Magnetic moments of Na3Cr4O8 (Pmmn)

The starting structure is that of Na3Co4O8 (Pmmn), with Co replaced by Cr.

VASP relaxed the atoms and the lattice in PBE+U, with PBE PAW potentials (O, Na_pv, Cr_pv), a 520 eV cutoff, Gaussian smearing of 0.05 eV, U = 3.7 eV on Cr d and 8×2×2 k-points along the computed cell's own vectors. r2SCAN was run once at that geometry, with no U, from the same starting spins. Its potential for Cr has the 3p shell in the core. The spins are collinear and spin–orbit coupling is left out, so no moment has an orbital part. An atom's moment is the part within a sphere round it, so the atoms' moments needn't add up to the cell's. In a test, such moments on V to Ni lay typically 0.2 to 0.4 μB from measured ordered moments. In a test, a search of spin orders like the one below ended with antiparallel spins for three in four known antiferromagnets, and with parallel ones for seven in eight ferromagnets.

Computing times, on virtual CPUs of a shared Intel Xeon server
Method | k-points | Work | Runs | Total CPU time
PBE+U (VASP) | 8×2×2 | 1 cell of 30 atoms, relaxed | 7 | 6.5 h
r2SCAN (VASP) | 8×2×2 | 1 cell of 30 atoms, fixed geometry | 1 | 1.8 h
A total includes any relaxation, mostly from another method's geometry, and further runs for band edges, spin states, other properties or references, whose cells and meshes can differ.

In a metal, r2SCAN tends to overstate moments. The PBE+U formation energy is against the pure elements, each relaxed by the same method but with no U on Cr. It includes the fitted corrections of Wang et al. (2021) that the Materials Project uses: −0.687 eV for each O and −1.999 eV for each Cr. In a test on known compounds, such values lay typically 0.05 eV per atom from measured enthalpies, and over 0.18 in one case of ten. It doesn't show whether the crystal is stable against other compounds.

The crystal is orthorhombic (Pmmn). Its 30-atom cell in extended XYZ format, in Å:
30
Lattice="3.0078 0 0 0 11.12 0 0 0 10.2971" pbc="T T T"
O 0 9.315 3.03
O 0 9.441 8.154
O 0 1.805 3.03
O 0 7.286 4.752
O 0 1.679 8.154
O 0 7.324 9.855
O 0 3.834 4.752
O 0 3.796 9.855
O 1.504 9.394 5.545
O 1.504 9.356 0.442
O 1.504 7.239 2.143
O 1.504 7.365 7.267
O 1.504 1.764 0.442
O 1.504 3.881 2.143
O 1.504 1.726 5.545
O 1.504 3.755 7.267
Na 0 5.56 6.662
Na 0 5.56 3.123
Na 0 0 10.199
Na 1.504 0 3.635
Na 1.504 5.56 0.098
Na 1.504 0 7.174
Cr 0 8.327 1.301
Cr 0 2.793 1.301
Cr 0 8.401 6.416
Cr 0 2.719 6.416
Cr 1.504 8.279 3.881
Cr 1.504 2.841 3.881
Cr 1.504 2.767 8.996
Cr 1.504 8.353 8.996

Spin moments in μB, in the same order of atoms:
PBE+U: −0.08 −0.06 −0.08 −0.08 −0.06 −0.07 −0.08 −0.07 −0.08 −0.07 −0.06 −0.08 −0.07 −0.06 −0.08 −0.08 0.00 0.00 0.00 0.00 0.00 0.00 2.84 2.84 2.83 2.83 2.83 2.83 2.84 2.84
r2SCAN: −0.03 −0.02 −0.03 −0.03 −0.02 −0.03 −0.03 −0.03 −0.03 −0.03 −0.02 −0.03 −0.03 −0.02 −0.03 −0.03 0.00 0.00 0.00 0.00 0.00 0.00 2.75 2.75 2.73 2.73 2.73 2.73 2.75 2.75

Net spin moment of the 30-atom cell: PBE+U gives 22.00 μB, r2SCAN gives 22.00 μB
Formation energy: PBE+U gives −2.213 eV/atom
Volume: PBE+U gives 11.48 Å³ per atom

In PBE+U the state given has parallel spins, and no gap or one of under 0.1 eV. Its spins started with sizes of 4 μB on Cr. The crystal was first relaxed from a start with parallel spins, and two other patterns of signs were then tried at that geometry. The first state is the one given. The nearest other had antiparallel spins that cancel, and lay 5 meV per atom of Cr above it. So small a difference leaves the true order open. The relaxation kept the symmetry of the atoms and their starting spins. Any distortions of under 0.02 Å were then averaged out.